Crystal record: V2Fe12Ni9B6 (Fm-3m)

The starting structure is that of Sc2Ni21B6 (Fm-3m), with Sc replaced by V, and the Ni on one of its sites replaced by Fe.

Method
VASP relaxed the atoms and the lattice in PBE, with PBE PAW potentials (B, V_pv, Fe_pv, Ni_pv), a 520 eV cutoff, Gaussian smearing of 0.1 eV and 5×5×5 k-points along the computed cell's own vectors. The spins are collinear and spin–orbit coupling is left out, so no moment has an orbital part. An atom's moment is the part within a sphere round it, so the atoms' moments needn't add up to the cell's. In a test, such moments on V to Ni lay typically 0.2 to 0.4 μB from measured ordered moments. In a test, a search of spin orders like the one below ended with antiparallel spins for three in four known antiferromagnets, and with parallel ones for seven in eight ferromagnets.

Computing times, on virtual CPUs of a shared server
Method | k-points | Work | Runs | Total CPU time
PBE (VASP) | 5×5×5 | 1 cell of 29 atoms, relaxed | 4 | 13 h
A total includes any relaxation, mostly from another method's geometry, and further runs for band edges, spin states, other properties or references, whose cells and meshes can differ.

The PBE formation energy is against the pure elements, each relaxed by the same method, and has no fitted corrections. In a test on known compounds, such values lay typically 0.05 eV per atom from measured enthalpies, and over 0.18 in one case of ten. It doesn't show whether the crystal is stable against other compounds.

Structure
The crystal is cubic, Fm-3m (No. 225), with a = 10.482 Å. These and the sites are of the conventional cell, and the computed one has 29 atoms.

Element | Site | Position | Spin moment in PBE (μB)
B | 24e | 0, 0, 0.2291 | −0.09
V | 8c | 1/4, 1/4, 1/4 | −1.00
Fe | 48i | 0, 0.1703, 0.3297 | 1.71
Ni | 4b | 0, 0, 1/2 | 0.15
Ni | 32f | 0.1180, 0.1180, 0.1180 | 0.06

Results
Property | Method and value
Net spin moment of the 29-atom cell | PBE gives 17.87 μB
Formation energy | PBE gives −0.213 eV/atom
Volume | PBE gives 9.93 Å³ per atom

In PBE the state given has antiparallel spins that don't cancel, and no gap or one of under 0.1 eV. Its spins started with sizes of 2.5 μB on V, 3 μB on Fe and 1.5 μB on Ni. The crystal was first relaxed from a start with parallel spins, and two other patterns of signs were then tried at that geometry. The first state is the one given. The nearest other had antiparallel spins that cancel, and lay 14 meV per atom of Fe or V above it. An order that wasn't tried may lie lower. The relaxation kept the symmetry of the atoms and their starting spins. Any distortions of under 0.02 Å were then averaged out.